Relaxed structures: Ba7Ga4As9

One point defect at a time was put into Ba7Ga4As9: As vacancy (site 5 of 5); Ba vacancy (7-fold site); Ba interstitial. The perfect cell has 40 atoms. Its lattice was held, and the atoms relaxed.

A neutral As vacancy (site 5 of 5) in Ba7Ga4As9 (Pmmn), 40-atom cell, relaxed in PBEsol:
{"group": "Pmm2", "cell": {"a": 10.118, "b": 16.879, "c": 6.729}, "sites": [["As", "1a", 0, 0, 0.0501], ["As", "1b", 0, 0.5, 0.2781], ["As", "1b", 0, 0.5, 0.8323], ["As", "1c", 0.5, 0, 0.1627], ["As", "1c", 0.5, 0, 0.7143], ["As", "2g", 0, 0.2385, 0.0164], ["As", "2h", 0.5, 0.2803, 0.9918], ["As", "4i", 0.2109, 0.1313, 0.4488], ["As", "4i", 0.2994, 0.3777, 0.5546], ["Ba", "1a", 0, 0, 0.5944], ["Ba", "1d", 0.5, 0.5, 0.3308], ["Ba", "2g", 0, 0.2886, 0.5456], ["Ba", "2h", 0.5, 0.2255, 0.4649], ["Ba", "4i", 0.2146, 0.3745, 0.0483], ["Ba", "4i", 0.2806, 0.1262, 0.9555], ["Ga", "2e", 0.3307, 0, 0.4375], ["Ga", "2f", 0.1664, 0.5, 0.5547], ["Ga", "2g", 0, 0.1255, 0.2426], ["Ga", "2h", 0.5, 0.4026, 0.773]]}

A neutral Ba vacancy (7-fold site) in Ba7Ga4As9 (Pmmn), 40-atom cell, relaxed in PBEsol:
39
Lattice="0 0 6.7293 10.118 0 0 0 16.879 0" pbc="T T T"
As 0 4.046 0.127
As 0 12.885 0.051
As 5.059 12.235 0.237
As 0 0.016 0.292
Ba 2.309 6.334 0.358
Ba 7.809 6.334 0.358
Ba 2.262 10.52 0.368
Ba 7.856 10.52 0.368
As 5.059 0.204 1.08
Ga 0 2.108 1.604
Ga 0 14.794 1.56
As 0 8.384 2.055
Ba 5.059 8.537 2.74
As 2.159 14.618 2.917
As 7.959 14.618 2.917
Ga 3.258 16.818 2.879
Ga 6.86 16.818 2.879
As 2.112 2.168 2.982
As 8.006 2.168 2.982
Ba 5.059 3.605 3.064
Ba 0 12.143 3.631
Ba 0 4.817 3.67
As 2.954 6.244 3.733
As 7.164 6.244 3.733
As 2.908 10.669 3.763
As 7.21 10.669 3.763
Ga 1.828 8.457 3.87
Ga 8.29 8.457 3.87
Ba 0 16.813 3.97
As 5.059 0.226 4.682
Ga 5.059 6.357 5.122
Ga 5.059 10.748 5.081
As 0 8.352 5.666
Ba 2.756 2.1 6.369
Ba 7.362 2.1 6.369
As 5.059 8.495 6.357
Ba 2.924 14.642 6.361
Ba 7.194 14.642 6.361
As 5.059 4.429 6.614

A neutral Ba interstitial in Ba7Ga4As9 (Pmmn), 40-atom cell, relaxed in PBEsol:
41
Lattice="0 0 6.7293 10.118 0 0 0 16.879 0" pbc="T T T"
As 10.111 4.009 0.037
Ba 2.006 6.508 0.09
Ba 8.107 6.513 0.092
As 5.053 12.458 0.228
As 10.112 12.811 0.166
As 10.109 16.784 0.279
Ba 2.235 10.602 0.546
Ba 7.873 10.603 0.545
As 5.051 16.814 1.063
Ga 10.109 2.025 1.509
Ba 5.058 5.869 1.613
Ga 10.11 14.718 1.616
As 10.113 8.588 2.033
As 2.053 2.124 2.925
As 8.047 2.126 2.924
Ba 5.055 8.891 2.877
Ga 3.302 16.757 2.891
Ga 6.8 16.758 2.891
As 2.084 14.621 3.023
As 8.018 14.621 3.022
Ba 5.049 2.726 3.063
Ba 5.052 13.382 3.217
Ba 10.113 4.691 3.5
As 2.85 6.489 3.639
As 7.261 6.49 3.642
Ba 10.113 12.088 3.784
Ga 1.698 8.692 3.877
Ga 8.412 8.694 3.88
As 2.951 10.871 4.012
As 7.157 10.872 4.012
Ba 10.109 16.825 3.964
As 5.051 16.746 4.755
Ga 5.055 6.291 4.956
Ga 5.054 10.652 5.415
As 10.115 8.727 5.694
As 5.047 4.072 5.998
Ba 2.706 1.973 6.351
Ba 7.394 1.976 6.35
Ba 2.773 14.709 6.426
Ba 7.331 14.709 6.425
As 5.055 8.32 6.478
